Relaxed structures: Ti4Ta4W3

Films of Ti4Ta4W3 were cut with (100) or (110) faces. Each has the bulk's composition, and bare surfaces. Indices refer to the conventional cell of the ordered crystal (C2/m). The in-plane lattice was held at the bulk's, and all atoms relaxed.

Ti4Ta4W3 (C2/m), relaxed in PBEsol:
{"group": "C2/m", "cell": {"a": 28.915, "b": 4.512, "c": 2.804, "beta": 95.21}, "sites": [["Ta", "4i", 0.0461, 0.5, 0.3547], ["Ta", "4i", 0.1814, 0, 0.4609], ["Ti", "4i", 0.0913, 0, 0.7795], ["Ti", "4i", 0.2254, 0.5, 0.9363], ["W", "2a", 0, 0, 0], ["W", "4i", 0.1357, 0.5, 0.1333]]}

The (100) surface of Ti4Ta4W3 (C2/m), 14.4 Å film, relaxed in r2SCAN:
11
Lattice="4.545 0 0 0 2.8291 0 0 0 25.9647" pbc="T T F"
Ti 0 2.279 6.581
Ta 2.273 0.702 7.742
W 0 1.505 9.045
Ti 2.273 2.4 10.355
Ta 0 0.675 11.643
W 2.273 1.535 12.982
Ta 0 2.395 14.321
Ti 2.273 0.669 15.61
W 0 1.564 16.92
Ta 2.273 2.368 18.222
Ti 0 0.791 19.383

The (100) surface of Ti4Ta4W3 (C2/m), 14.4 Å film, relaxed in PBEsol:
11
Lattice="4.5121 0 0 0 2.8037 0 0 0 25.9647" pbc="T T F"
Ti 0 2.268 6.621
Ta 2.256 0.686 7.78
W 0 1.494 9.071
Ti 2.256 2.388 10.373
Ta 0 0.656 11.651
W 2.256 1.521 12.982
Ta 0 2.387 14.314
Ti 2.256 0.655 15.592
W 0 1.548 16.894
Ta 2.256 2.356 18.185
Ti 0 0.774 19.344

The (110) surface of Ti4Ta4W3 (C2/m), 8.9 Å film, relaxed in r2SCAN:
22
Lattice="2.8291 -0.0026 0 -1.3075 14.6757 0 0 0 21.5025" pbc="T T F"
Ta 0.766 1.01 6.709
W -0.099 3.446 7.11
Ti 1.865 5.893 7.312
Ta 0.884 8.791 7.708
Ti -0.369 11.403 8.003
W 1.449 14.018 8.564
Ti 1.869 1.877 9.052
Ta 0.737 4.48 9.441
Ti -0.326 7.189 9.593
W 1.623 9.75 10.005
Ta 0.683 12.317 10.419
Ta 0.84 0.244 11.084
W -0.099 2.811 11.498
Ti 1.85 5.372 11.91
Ta 0.786 8.081 12.062
Ti -0.345 10.684 12.451
W 1.596 13.216 12.939
Ti 1.893 1.157 13.499
Ta 0.639 3.77 13.795
Ti -0.341 6.668 14.19
W 1.623 9.115 14.392
Ta 0.757 11.55 14.793

The (110) surface of Ti4Ta4W3 (C2/m), 8.9 Å film, relaxed in PBEsol:
22
Lattice="2.8037 -0.003 0 -1.2981 14.5747 0 0 0 21.5025" pbc="T T F"
Ta 0.78 0.999 6.728
W -0.103 3.428 7.136
Ti 1.835 5.879 7.34
Ta 0.862 8.718 7.735
Ti -0.351 11.327 8.025
W 1.437 13.915 8.573
Ti 1.847 1.867 9.057
Ta 0.741 4.451 9.447
Ti -0.311 7.132 9.609
W 1.609 9.682 10.019
Ta 0.664 12.229 10.43
Ta 0.844 0.245 11.073
W -0.101 2.792 11.484
Ti 1.819 5.341 11.894
Ta 0.767 8.023 12.056
Ti -0.339 10.607 12.445
W 1.576 13.13 12.93
Ti 1.858 1.146 13.478
Ta 0.646 3.756 13.768
Ti -0.327 6.595 14.163
W 1.611 9.046 14.366
Ta 0.728 11.475 14.774
